Na2In4ICl5 (C2/m)

This crystal was modelled from NaIn2I3 (Immm) by replacing 83.3% of the I by Cl in an ordered pattern.

Method
r2SCAN: meta-GGA DFT (our DFT code), gave the structure
HSE06: hybrid DFT (our DFT code), at the r2SCAN geometry
PBEsol: plane-wave DFT (our DFT code), relaxed for itself

Computing times, on virtual CPUs of a shared AMD EPYC server
Method | k-points | One run
r2SCAN (our DFT code) | 4×3×4 | 66 s on 1 CPU
PBEsol (our DFT code) | 4×3×4 | 42 s on 1 CPU
SCAN (VASP) | 4×3×4 | not given
r2SCANh (our DFT code) | 2×2×2 | 73 s on 1 CPU
HSE06 (our DFT code) | 2×2×2 | 60 s on 1 CPU
One run is the wall time to compute the 12-atom cell from scratch, at fixed geometry with those k-points, plus any analysis of its bands, orbitals and charges, which differs between methods.

A machine-learned potential finds that this structure, once disturbed, distorts and gains at least 17 meV per atom. Spin-orbit coupling is left out of the properties listed below, though the crystal holds I. The formation energy's elemental references include the I2 molecule.

Properties
Property | Method and value
Band gap (eV) | r2SCAN gives 1.86, HSE06 gives 2.25, PBEsol gives 1.45
Formation energy (eV/atom) | r2SCAN gives −1.232, PBEsol gives −1.064
Volume per atom (Å³) | r2SCAN gives 29.79, PBEsol gives 28.59
Harmonic-mean electron mass (m_e) | PBEsol gives 0.399

In r2SCAN the gap is indirect; the valence edge is mainly In s and Cl p; the conduction edge is mainly In p.

Stability
At 0 K, r2SCAN finds it unstable, with imaginary vibration at the zone centre (down to 52i cm⁻¹).

Structure
The crystal is monoclinic (C2/m). Its primitive cell in extended XYZ format, in Å:
12
Lattice="4.1188 6.084 0 -4.1364 6.0957 0 -2.0594 -3.042 7.11" pbc="T T T"
Na 0.04 0.184 0
Na -0.049 5.905 0
In 0.141 6.061 4.646
In -0.15 0.029 4.646
In 1.91 3.071 2.464
In -1.918 3.019 2.464
Cl -0.004 3.045 0
Cl 2.055 6.087 1.829
Cl -2.073 6.093 1.995
Cl -0.004 3.045 5.281
Cl -4.132 3.051 5.115
I -0.013 9.135 0